Relaxed structures: CdZnO2

The amount of Mg in CdZnO2 was varied, by putting it in place of one Zn atom in cells of 36 and 16 atoms. In each cell the atoms and the lattice relaxed.

CdZnO2 (P3m1), relaxed in revPBE+D3(BJ) (SIESTA):
{"group": "P3m1", "cell": {"a": 3.419, "c": 5.659}, "sites": [["Cd", "1b", "1/3", "2/3", 0.5096], ["O", "1a", 0, 0, 0.3485], ["O", "1b", "1/3", "2/3", 0.9011], ["Zn", "1a", 0, 0, 0.0015]]}

Mg substituting for Zn in CdZnO2 (P3m1), 11.1% Mg, relaxed in r2SCAN (VASP) (doubtful):
{"group": "R3m", "cell": {"a": 10.169, "c": 16.945}, "sites": [["Cd", "9b", 0.2215, 0.1108, 0.9486], ["Cd", "9b", 0.2218, 0.4436, 0.281], ["Cd", "9b", 0.222, 0.4439, 0.9475], ["Mg", "3a", 0, 0, 0.7793], ["O", "3a", 0, 0, 0.227], ["O", "3a", 0, 0, 0.5601], ["O", "3a", 0, 0, 0.8934], ["O", "9b", 0.2209, 0.1104, 0.7446], ["O", "9b", 0.222, 0.111, 0.4112], ["O", "9b", 0.2221, 0.4441, 0.7453], ["O", "18c", 0.0008, 0.3336, 0.5597], ["Zn", "3a", 0, 0, 0.1126], ["Zn", "3a", 0, 0, 0.4456], ["Zn", "18c", 0.0004, 0.3347, 0.1118]]}

Mg substituting for Zn in CdZnO2 (P3m1), 11.1% Mg, relaxed in PBEsol (VASP):
{"group": "R3m", "cell": {"a": 10.143, "c": 16.904}, "sites": [["Cd", "9b", 0.2218, 0.4436, 0.2812], ["Cd", "9b", 0.2219, 0.1109, 0.9488], ["Cd", "9b", 0.2221, 0.4441, 0.9477], ["Mg", "3a", 0, 0, 0.7792], ["O", "3a", 0, 0, 0.2268], ["O", "3a", 0, 0, 0.5602], ["O", "3a", 0, 0, 0.894], ["O", "9b", 0.2218, 0.1109, 0.7445], ["O", "9b", 0.222, 0.111, 0.4112], ["O", "9b", 0.2221, 0.4442, 0.7452], ["O", "18c", 0.0006, 0.3336, 0.5598], ["Zn", "3a", 0, 0, 0.1121], ["Zn", "3a", 0, 0, 0.4453], ["Zn", "18c", 0.0005, 0.3344, 0.1116]]}

Mg substituting for Zn in CdZnO2 (P3m1), 11.1% Mg, relaxed in revPBE+D3(BJ) (SIESTA):
{"group": "R3m", "cell": {"a": 10.259, "c": 16.978}, "sites": [["Cd", "9b", 0.2218, 0.4436, 0.2806], ["Cd", "9b", 0.2219, 0.111, 0.9487], ["Cd", "9b", 0.222, 0.4439, 0.9471], ["Mg", "3a", 0, 0, 0.7793], ["O", "3a", 0, 0, 0.2276], ["O", "3a", 0, 0, 0.5607], ["O", "3a", 0, 0, 0.8947], ["O", "9b", 0.2212, 0.1106, 0.7446], ["O", "9b", 0.222, 0.111, 0.4111], ["O", "9b", 0.222, 0.444, 0.7455], ["O", "18c", 0.0009, 0.3337, 0.5604], ["Zn", "3a", 0, 0, 0.1119], ["Zn", "3a", 0, 0, 0.445], ["Zn", "18c", 0.0005, 0.3349, 0.1113]]}

Mg substituting for Zn in CdZnO2 (P3m1), 25% Mg, relaxed in r2SCAN (VASP):
16
Lattice="-3.3901 0.0002 -5.6482 3.3901 0.0002 -5.6482 -3.3901 -5.8714 0.0002" pbc="T T T"
O -1.695 -4.887 -9.336
O -0.01 -1.955 -9.347
Cd -1.695 -2.936 -8.396
Cd 0.008 -0.001 -8.409
O -3.399 -5.866 -6.203
O -1.695 -2.936 -6.194
Mg -5.085 -4.891 -5.621
Zn -1.695 -4.907 -5.629
Zn -3.408 -1.953 -5.643
Zn 0.018 -1.953 -5.643
O -1.695 -4.899 -3.685
O 0.01 -1.955 -3.699
Cd -1.695 -2.928 -2.788
Cd -0.008 -0.001 -2.761
O -3.381 -5.866 -0.554
O -1.695 -2.949 -0.574

Mg substituting for Zn in CdZnO2 (P3m1), 25% Mg, relaxed in PBEsol (VASP):
16
Lattice="-3.3821 -0.001 -5.635 3.3821 -0.001 -5.635 -3.3821 -5.8592 -0.0011" pbc="T T T"
O -1.691 -4.879 -9.307
O -0.009 -1.955 -9.324
Cd -1.691 -2.932 -8.375
Cd 0.007 -0.006 -8.387
O -3.386 -5.857 -6.192
O -1.691 -2.931 -6.181
Mg -5.073 -4.88 -5.613
Zn -1.691 -4.898 -5.624
Zn -3.398 -1.948 -5.632
Zn 0.015 -1.948 -5.632
O -1.691 -4.889 -3.679
O 0.009 -1.953 -3.689
Cd -1.691 -2.924 -2.777
Cd -0.007 -0.005 -2.752
O -3.378 -5.856 -0.557
O -1.691 -2.934 -0.574

Mg substituting for Zn in CdZnO2 (P3m1), 25% Mg, relaxed in revPBE+D3(BJ) (SIESTA):
16
Lattice="-3.4197 -0.002 -5.6605 3.4197 -0.002 -5.6605 -3.4197 -5.9219 -0.0021" pbc="T T T"
O -0.014 -1.977 -9.357
O -1.71 -4.93 -9.343
Cd -1.71 -2.964 -8.41
Cd 0.009 -0.008 -8.432
O -3.428 -5.918 -6.219
O -1.71 -2.963 -6.201
Zn -1.71 -4.955 -5.653
Zn -3.439 -1.97 -5.663
Zn 0.02 -1.97 -5.663
Mg -5.13 -4.931 -5.642
O -1.71 -4.947 -3.685
O 0.014 -1.975 -3.696
Cd -1.71 -2.956 -2.809
Cd -0.009 -0.006 -2.771
O -3.412 -5.916 -0.558
O -1.71 -2.969 -0.584
